Relaxed structures: Sb2Cl3I3

Sheets with different numbers of (0001) layers were taken from layered Sb2Cl3I3, stacked as in the bulk. Each sheet stands free in vacuum, and its atoms and in-plane lattice relaxed.

A sheet of Sb2Cl3I3 (P31m), 1 layer, relaxed in PBE+D3(BJ) (VASP):
8
Lattice="7.168 0 0 -3.584 6.2077 0 0 0 16.2553" pbc="T T F"
I 4.795 0 6.475
I 1.187 2.055 6.475
I -2.397 4.152 6.475
Sb 3.584 2.069 8.308
Sb 0 4.138 8.308
Cl 2.674 0 9.782
Cl -1.337 2.316 9.782
Cl 2.247 3.892 9.782

A sheet of Sb2Cl3I3 (P31m), 2 layers, relaxed in PBE+D3(BJ) (VASP):
16
Lattice="7.152 0 0 -3.576 6.1938 0 0 0 22.6518" pbc="T T F"
I 4.765 0 6.451
I 1.193 2.067 6.451
I -2.383 4.127 6.451
Sb 3.576 2.065 8.295
Sb 0 4.129 8.295
Cl 2.558 0 9.711
Cl -1.279 2.215 9.711
Cl 2.297 3.979 9.711
I 4.815 0 12.917
I 1.169 2.024 12.917
I -2.407 4.17 12.917
Sb 3.576 2.065 14.734
Sb 0 4.129 14.734
Cl 2.676 0 16.217
Cl -1.338 2.317 16.217
Cl 2.238 3.876 16.217
